Relaxed structures: Ru2Ir2CuAl3

The amount of Ge in Ru2Ir2CuAl3 was varied, by putting it in place of one Al atom (site 2 of 2) in cells of 32 and 16 atoms. In each cell the atoms and the lattice relaxed.

Ru2Ir2CuAl3 (I-4m2), relaxed in TPSS (VASP):
{"group": "I-4m2", "cell": {"a": 4.219, "c": 11.946}, "sites": [["Al", "2b", 0, 0, 0.5], ["Al", "4e", 0, 0, 0.2488], ["Cu", "2a", 0, 0, 0], ["Ir", "4f", 0, 0.5, 0.6253], ["Ru", "4f", 0, 0.5, 0.124]]}

Ge substituting for Al (site 2 of 2) in Ru2Ir2CuAl3 (I-4m2), 8.33% Ge, relaxed in PBEsol (VASP):
32
Lattice="4.2036 4.1973 0 -4.2036 4.1973 0 -4.2036 0 11.8956" pbc="T T T"
Al -2.102 2.099 0.012
Ir 0.001 2.099 1.488
Ru -2.102 4.228 1.49
Ru 2.102 4.167 1.49
Ir -0.001 6.296 1.488
Al -2.102 2.099 2.992
Al -4.204 4.197 2.954
Al 0 4.197 2.954
Ge -2.102 6.296 3.004
Ir 0.003 2.099 4.458
Ru -2.102 4.225 4.456
Ru 2.102 4.17 4.456
Ir -0.003 6.296 4.458
Cu -2.102 2.099 5.933
Al -4.204 4.197 5.949
Al 0 4.197 5.949
Cu -2.102 6.296 5.99
Ru -4.193 2.099 7.425
Ir -6.305 4.207 7.437
Ir -2.102 4.188 7.437
Ru -4.214 6.296 7.425
Al -2.102 2.099 8.92
Al -4.204 4.197 8.935
Al 0 4.197 8.935
Al -2.102 6.296 8.894
Ru -4.213 2.099 10.419
Ir -6.305 4.189 10.407
Ir -2.102 4.205 10.407
Ru -4.195 6.296 10.419
Al -2.102 2.099 11.858
Cu -4.204 4.197 11.893
Cu 0 4.197 11.893

Ge substituting for Al (site 2 of 2) in Ru2Ir2CuAl3 (I-4m2), 16.7% Ge, relaxed in PBEsol (VASP):
16
Lattice="4.2075 -4.1949 0 -4.2086 -4.196 0 -2.1043 -2.098 -5.9514" pbc="T T T"
Al -0.001 -4.195 -5.941
Cu -2.104 -2.098 -5.914
Ir -2.105 -8.384 -4.461
Ru -4.202 -6.263 -4.46
Ru -0.007 -6.324 -4.46
Ir -2.104 -4.203 -4.461
Al -2.105 -6.293 -2.993
Al -0.001 -4.195 -2.957
Al -2.104 -2.098 -3
Ge -4.209 -4.196 -2.945
Ru -0.005 -6.321 -1.494
Ir -2.107 -4.2 -1.492
Ir 2.106 -4.191 -1.492
Ru 0.003 -2.07 -1.494
Cu -0.001 -4.195 -0.015
Al -2.104 -2.098 -0.034

Ge substituting for Al (site 2 of 2) in Ru2Ir2CuAl3 (I-4m2), 16.7% Ge, relaxed in TPSS (VASP):
16
Lattice="4.2254 -4.2129 0 -4.2259 -4.2133 0 -2.1129 -2.1067 -5.9756" pbc="T T T"
Al 0 -4.213 -5.966
Cu -2.113 -2.107 -5.941
Ir -2.114 -8.42 -4.475
Ru -4.22 -6.292 -4.48
Ru -0.006 -6.347 -4.48
Ir -2.112 -4.219 -4.475
Al -2.113 -6.32 -3.007
Ge -4.226 -4.213 -2.957
Al 0 -4.213 -2.968
Al -2.113 -2.107 -3.013
Ru -0.004 -6.345 -1.498
Ir -2.114 -4.217 -1.501
Ir 2.114 -4.209 -1.501
Ru 0.003 -2.081 -1.498
Cu 0 -4.213 -0.015
Al -2.113 -2.107 -0.031
